Computed properties of CsHSe (P21/m)

This crystal was built from NaHSe (P21/m) by replacing Na by Cs.

Method
HSE06: hybrid DFT (VASP), gave the structure
r2SCAN: meta-GGA DFT (VASP), relaxed for itself
PET-OMAD-S: machine-learned potential, relaxed for itself
rSCAN: meta-GGA DFT (VASP), at the HSE06 geometry

Computing times, on virtual CPUs of a shared Intel Xeon server
Method | k-points | One run
HSE06 (VASP) | 5×4×3 | 5.6 min on 6 CPUs
r2SCAN (VASP) | 6×5×4 | 2.8 min on 1 CPU
rSCAN (VASP) | 6×5×4 | 6.4 min on 1 CPU
DD-RSH-CAM (VASP) | 3×3×2 | 3.5 min on 1 CPU
PET-OMAD-S | n/a | under 1 s on 1 CPU
One run is the wall time to compute the 6-atom cell from scratch, at fixed geometry with those k-points, plus any analysis of its bands, orbitals and charges, which differs between methods. One run of DD-RSH-CAM (VASP) leaves out the run for its permittivity. Semilocal runs correct the energies, forces and stresses of HSE06 (VASP) for a coarse k-mesh, and a single run's time leaves them out.

Structure
data_CsHSe
_symmetry_space_group_name_H-M 'P21/m'
_symmetry_Int_Tables_number 11
_cell_length_a 5.012
_cell_length_b 5.662
_cell_length_c 7.563
_cell_angle_alpha 90
_cell_angle_beta 101.14
_cell_angle_gamma 90
loop_
_atom_site_label
_atom_site_fract_x
_atom_site_fract_y
_atom_site_fract_z
H1 0.4875 0.75 0.1137
Cs1 0.2383 0.25 0.256
Se1 0.256 0.25 0.754

Stability
At 0 K, PBEsol in the program Quantum ESPRESSO finds almost no stiffness against one strain, though r2SCAN finds no imaginary vibration at the zone centre.

Properties
Property | HSE06 | r2SCAN | PET-OMAD-S | rSCAN
Band gap (eV) | 3.69 | 3.18 | n/a | 3.10
Formation energy (eV/atom) | −0.801 | −0.849 | −0.720 | n/a
Volume per atom (Å³) | 35.10 | 34.31 | 32.29 | n/a
Harmonic-mean electron mass (m_e) | n/a | 0.377 | n/a | 0.373
Harmonic-mean hole mass (m_e) | n/a | 1.02 | n/a | 1.04
Highest TO phonon at Γ (cm⁻¹) | n/a | n/a | 2287 | n/a

In HSE06 the gap is direct; the valence edge is mainly Se p; the conduction edge is mainly Se s and Cs s. The hybrid DD-RSH-CAM in the program VASP disagrees on the band gap, giving 5.14 eV.